Computed properties of Ga7Bi3As2Sb2 (R3m)

Ga7Bi3As2Sb2 was built from B7P3As2Sb2 (R3m; itself made from BP by substitution) by replacing P by Bi, then replacing B by Ga.

r2SCAN: meta-GGA DFT (VASP), gave the structure
PBEsol: plane-wave DFT (VASP), relaxed for itself
PET-MAD-S 1.6: machine-learned potential, relaxed for itself

Computing times, on virtual CPUs of a shared Intel Xeon server
Method | k-points | One run
r2SCAN (VASP) | 8×8×8 | 5.4 min on 16 CPUs
PBEsol (VASP) | 8×8×8 | 3.7 min on 16 CPUs
MS-PBEl (VASP) | 8×8×8 | 6.2 min on 16 CPUs
PET-MAD-S 1.6 | n/a | under 1 s on 1 CPU
One run is the wall time to compute the 14-atom cell from scratch, at fixed geometry with those k-points, plus any analysis of its bands, orbitals and charges, which differs between methods.

The density of states is a broadened average over interpolated bands, and can be 20% or more from the value at the Fermi level itself.

The crystal is trigonal (R3m). Its primitive cell in extended XYZ format, in Å:
14
Lattice="2.157 3.736 0 -2.157 3.736 0 0 -2.4907 24.6764" pbc="T T T"
Ga 0 4.981 24.64
Ga 0 0 20.902
Ga 0 2.491 17.733
Ga 0 4.981 14.174
Ga 0 0 10.622
Ga 0 2.491 6.888
Ga 0 4.981 3.721
Bi 0 4.981 21.915
Bi 0 0 7.889
Bi 0 4.981 0.968
As 0 0 18.444
As 0 2.491 4.427
Sb 0 2.491 15.066
Sb 0 4.981 11.515

Property | Method and value
Formation energy (eV/atom) | r2SCAN gives −0.155, PBEsol gives −0.056, PET-MAD-S 1.6 gives −0.162
Volume per atom (Å³) | r2SCAN gives 28.41, PBEsol gives 28.17, PET-MAD-S 1.6 gives 28.48
Bulk modulus (GPa) | PET-MAD-S 1.6 gives 49
Density of states within 0.4 eV of E_F (states/eV per atom) | r2SCAN gives 0.07, PBEsol gives 0.10

It has no band gap in r2SCAN, and the states at the Fermi level are mainly Bi p and Ga p.

At 0 K, PET-MAD-S 1.6 finds no imaginary vibration in a supercell of 56 atoms.